Crystal record: Ta2TiNb3Mo10 (Amm2)

This crystal was built from TaNb2Mo5 (I4/mmm) by replacing 25% of the Nb by Ti in an ordered pattern.

Method
The geometry is from r2SCAN (our DFT code, 500 eV cutoff) under symmetry constraints. Values from the hybrid HSE06 (our DFT code), PBEsol (our DFT code) and the machine-learned potential MACE-MPA-0 follow a separate relaxation.

Computing times, on virtual CPUs of a shared AMD EPYC server
Method | k-points | One run
r2SCAN (our DFT code) | 5×5×5 | 2.1 min on 1 CPU
r2SCAN (GPAW) | 5×5×5 | not given
PBEsol (our DFT code) | 5×5×5 | 1.8 min on 1 CPU
r2SCAN+SOC (our DFT code) | 5×5×5 | 2.2 min on 4 CPUs
HSE06 (our DFT code) | 5×5×5 | 82 s on 8 CPUs
MACE-MPA-0 | n/a | under 1 s on 1 CPU
One run is the wall time to compute the 16-atom cell from scratch, at fixed geometry with those k-points, plus any analysis of its bands, orbitals and charges, which differs between methods.

HSE06 tends to make a metal's bands too wide and its moments too large, so a GGA is often nearer to measurement. The density of states is a broadened average over interpolated bands, and can be 20% or more from the value at the Fermi level itself.

Properties
Property | r2SCAN | HSE06 | PBEsol | MACE-MPA-0
Formation energy (eV/atom) | −0.130 | −0.126 | −0.130 | −0.120
Volume per atom (Å³) | 16.27 | 16.07 | 15.93 | 16.47
Bulk modulus (GPa) | n/a | n/a | 242 | 267
Density of states within 0.4 eV of E_F (states/eV per atom) | 0.64 | 0.55 | 0.65 | n/a
Shear modulus (GPa) | n/a | n/a | 98 | 80
Debye temperature from elasticity (K) | n/a | n/a | 399 | 365

It has no band gap in r2SCAN. It has none in HSE06 either.

Stability
At 0 K, PBEsol finds no imaginary vibration at the zone centre. Its r2SCAN energy of mixing from TaNb2Mo5 and TaTi2Mo5 in the I4/mmm structure is −6 meV/atom.

Structure
The crystal is orthorhombic, Amm2 (No. 38), with a = 6.387 Å, b = 6.382 Å, c = 12.775 Å. Its sites are Ti 2a (0, 0, 0.7513); Nb 2b (1/2, 0, 0.2508), 2b (1/2, 0, 0.7492), 2a (0, 0, 0.2491); Mo 2a (0, 0, 0.5014), 2b (1/2, 0, 0.0001), 8f (0.250, 1/4, 0.3762), 8f (0.250, 0.250, 0.1238); Ta 2a (0, 0, 0.9986), 2b (1/2, 0, 0.4998).